Relaxed structures: Ga3AlN4

In Ga3AlN4, every Ga atom was replaced by B, Sc or In. Each began in the structure of Ga3AlN4, and the atoms and the lattice relaxed within its symmetry.

Ga3AlN4 (P3m1), relaxed in PBEsol (VASP):
{"group": "P3m1", "cell": {"a": 3.164, "c": 10.28}, "sites": [["Al", "1a", 0, 0, 0.7488], ["Ga", "1a", 0, 0, 0.2494], ["Ga", "1c", "2/3", "1/3", 0.5024], ["Ga", "1c", "2/3", "1/3", 0.9968], ["N", "1a", 0, 0, 0.4395], ["N", "1a", 0, 0, 0.9333], ["N", "1c", "2/3", "1/3", 0.1869], ["N", "1c", "2/3", "1/3", 0.6929]]}

B3AlN4 (P3m1), relaxed in PBEsol (VASP):
{"group": "P3m1", "cell": {"a": 2.689, "c": 8.932}, "sites": [["Al", "1a", 0, 0, 0.7486], ["B", "1a", 0, 0, 0.2536], ["B", "1c", "2/3", "1/3", 0.0193], ["B", "1c", "2/3", "1/3", 0.4876], ["N", "1a", 0, 0, 0.4278], ["N", "1a", 0, 0, 0.9609], ["N", "1c", "2/3", "1/3", 0.1942], ["N", "1c", "2/3", "1/3", 0.6581]]}

Sc3AlN4 (P-6m2), relaxed in PBEsol (VASP):
{"group": "P-6m2", "cell": {"a": 3.626, "c": 8.738}, "sites": [["Al", "1b", 0, 0, 0.5], ["N", "1e", "2/3", "1/3", 0], ["N", "1f", "2/3", "1/3", 0.5], ["N", "2g", 0, 0, 0.2608], ["Sc", "1a", 0, 0, 0], ["Sc", "2i", "2/3", "1/3", 0.2579]]}

In3AlN4 (P3m1), relaxed in PBEsol (VASP):
{"group": "P3m1", "cell": {"a": 3.425, "c": 11.191}, "sites": [["Al", "1a", 0, 0, 0.7522], ["In", "1a", 0, 0, 0.2496], ["In", "1c", "2/3", "1/3", 0.5116], ["In", "1c", "2/3", "1/3", 0.9882], ["N", "1a", 0, 0, 0.4418], ["N", "1a", 0, 0, 0.9193], ["N", "1c", "2/3", "1/3", 0.1804], ["N", "1c", "2/3", "1/3", 0.7068]]}

Sc3AlN4 (P3m1), held on the lattice of Ga3AlN4, relaxed in PBEsol (VASP):
{"group": "P3m1", "cell": {"a": 3.164, "c": 10.28}, "sites": [["Al", "1a", 0, 0, 0.7503], ["N", "1a", 0, 0, 0.4428], ["N", "1a", 0, 0, 0.925], ["N", "1c", "2/3", "1/3", 0.1817], ["N", "1c", "2/3", "1/3", 0.7064], ["Sc", "1a", 0, 0, 0.2479], ["Sc", "1c", "2/3", "1/3", 0.5093], ["Sc", "1c", "2/3", "1/3", 0.9867]]}
